Relaxed structures: MoW2S9

Hydrostatic pressure was applied to MoW2S9. The atoms and the lattice relaxed at each pressure.

MoW2S9 (Cmmm), at 1 GPa, relaxed in PBEsol:
{"group": "Cmmm", "cell": {"a": 8.991, "b": 15.559, "c": 4.617}, "sites": [["Mo", "2b", 0, 0.5, 0], ["S", "2c", 0, 0.5, 0.5], ["S", "4f", 0.25, 0.25, 0.5], ["S", "4i", 0, 0.2113, 0], ["S", "8p", 0.1794, 0.3927, 0], ["W", "4e", 0.25, 0.25, 0]]}

MoW2S9 (Cmmm), at 2 GPa, relaxed in PBEsol:
{"group": "Cmmm", "cell": {"a": 8.95, "b": 15.487, "c": 4.601}, "sites": [["Mo", "2b", 0, 0.5, 0], ["S", "2c", 0, 0.5, 0.5], ["S", "4f", 0.25, 0.25, 0.5], ["S", "4i", 0, 0.2101, 0], ["S", "8p", 0.1806, 0.3931, 0], ["W", "4e", 0.25, 0.25, 0]]}

MoW2S9 (Cmmm), at 3 GPa, relaxed in PBEsol:
{"group": "Cmmm", "cell": {"a": 8.911, "b": 15.418, "c": 4.585}, "sites": [["Mo", "2b", 0, 0.5, 0], ["S", "2c", 0, 0.5, 0.5], ["S", "4f", 0.25, 0.25, 0.5], ["S", "4i", 0, 0.2088, 0], ["S", "8p", 0.1817, 0.3936, 0], ["W", "4e", 0.25, 0.25, 0]]}

MoW2S9 (Cmmm), at 4 GPa, relaxed in PBEsol:
{"group": "Cmmm", "cell": {"a": 8.872, "b": 15.353, "c": 4.57}, "sites": [["Mo", "2b", 0, 0.5, 0], ["S", "2c", 0, 0.5, 0.5], ["S", "4f", 0.25, 0.25, 0.5], ["S", "4i", 0, 0.2076, 0], ["S", "8p", 0.1829, 0.394, 0], ["W", "4e", 0.25, 0.25, 0]]}
